Computed properties of Cs2CdPbH6 (Fm-3m)

Cs2CdPbH6 was derived from CsPbF3 (Pm-3m) by making a 1 + 1 superlattice of Pb and Cd (111) planes, then replacing F by H.

VASP relaxed the cell in PBEsol, with PBE PAW potentials (H, Cd, Cs_sv, Pb_d), a 520 eV cutoff, Gaussian smearing of 0.1 eV. A copy was also relaxed with the machine-learned potential PET-MAD-S 1.6 and PBEsol+D3 (GPAW).

Computing times, on virtual CPUs of a shared server
Method | k-points | One run
PBEsol (VASP) | 6×6×6 | not given
PBEsol+D3 (GPAW) | 6×6×6 | 72 s on 2 CPUs
MS2 (GPAW) | 6×6×6 | 5.1 min on 2 CPUs
PET-MAD-S 1.6 | n/a | under 1 s on 1 CPU
One run is the wall time to compute the 10-atom cell from scratch, at fixed geometry with those k-points, plus any analysis of its bands, orbitals and charges, which differs between methods.

A machine-learned potential finds that this structure, once disturbed, distorts and gains at least 69 meV per atom. The density of states is a broadened average over interpolated bands, and can be 20% or more from the value at the Fermi level itself.

The crystal is cubic (Fm-3m). Its primitive cell in extended XYZ format, in Å:
10
Lattice="-3.1085 5.384 0 0 3.5893 5.0761 3.1085 5.384 0" pbc="T T T"
H 0 9.1 1.179
H 0 5.257 3.897
H -1.664 6.218 1.179
H 1.664 8.139 3.897
H 1.664 6.218 1.179
H -1.664 8.139 3.897
Cs 0 3.589 1.269
Cs 0 10.768 3.807
Cd 0 0 0
Pb 0 7.179 2.538

Formation energy (eV/atom): PBEsol gives −0.007, PET-MAD-S 1.6 gives −0.014, PBEsol+D3 gives −0.042
Volume per atom (Å³): PBEsol gives 16.99, PET-MAD-S 1.6 gives 17.40, PBEsol+D3 gives 16.42
Bulk modulus (GPa): PBEsol gives 32, PET-MAD-S 1.6 gives 30
Density of states at E_F (states/eV per atom): PBEsol gives 0.11, PBEsol+D3 gives 0.11
Shear modulus (GPa): PBEsol gives 21, PET-MAD-S 1.6 gives 19

It has no band gap in PBEsol.

At 0 K, PET-MAD-S 1.6 finds it unstable, with imaginary vibration in a supercell of 80 atoms (down to 707i cm⁻¹).